Crystal record: CaLaAuSi3 (Amm2)

CaLaAuSi3 was derived from BaLaAuSi3 (Amm2; itself made from BaSi2 by substitution) by replacing Ba by Ca.

Structure relaxed by r2SCAN in the program VASP. Also run on that structure: PBE (Quantum ESPRESSO). Relaxed separately: LDA (VASP) and the machine-learned potential PET-MAD-S 1.6.

Computing times, on virtual CPUs of a shared server
Method | k-points | One run
r2SCAN (VASP) | 7×4×4 | not given
r2SCAN (GPAW) | 7×4×4 | 24 min on 8 CPUs
LDA (VASP) | 7×4×4 | not given
PBE (Quantum ESPRESSO) | 7×4×4 | not given
rSCAN (GPAW) | 7×4×4 | 10 min on 6 CPUs
PET-MAD-S 1.6 | n/a | under 1 s on 1 CPU
One run is the wall time to compute the 12-atom cell from scratch, at fixed geometry with those k-points, plus any analysis of its bands, orbitals and charges, which differs between methods.

The density of states is a broadened average over interpolated bands, and can be 20% or more from the value at the Fermi level itself.

The crystal is orthorhombic (Amm2). Its primitive cell in extended XYZ format, in Å:
12
Lattice="4.2458 0 0 0 -4.3834 -7.102 0 4.3834 -7.102" pbc="T T T"
Si 0 0 -11.733
Si 2.123 0 -1.179
Si 2.123 0 -5.983
Si 0 0 -4.863
Si 0 0 -9.384
Si 2.123 0 -8.31
Ca 2.123 -2.158 -3.544
Ca 2.123 2.158 -3.544
La 0 -2.205 -7.111
La 0 2.205 -7.111
Au 2.123 0 -12.899
Au 0 0 -2.459

At 0 K, PET-MAD-S 1.6 finds a vibration that is very soft or unstable.

Formation energy (eV/atom): r2SCAN gives −0.730, LDA gives −0.721, PET-MAD-S 1.6 gives −0.721
Volume per atom (Å³): r2SCAN gives 22.03, LDA gives 20.93, PET-MAD-S 1.6 gives 21.96
Density of states within 0.4 eV of E_F (states/eV per atom): r2SCAN gives 0.35, LDA gives 0.43, PBE gives 0.41

It has no band gap in r2SCAN. With 10×5×5 k-points in place of 7×4×4, r2SCAN gives a density of states within 0.4 eV of E_F of 0.39 states/eV per atom.